Relaxed structures: CdZnSeTe

In CdZnSeTe, every Cd atom was replaced by Sr, Ba or Pb. Each began in the structure of CdZnSeTe, and the atoms and the lattice relaxed within its symmetry.

SrZnSeTe (R3m), held on the lattice of CdZnSeTe, relaxed in PBEsol (VASP):
{"group": "R3m", "cell": {"a": 3.949, "c": 20.027}, "sites": [["Se", "3a", 0, 0, 0.2375], ["Sr", "3a", 0, 0, 0.9929], ["Te", "3a", 0, 0, 0.7652], ["Zn", "3a", 0, 0, 0.5044]]}
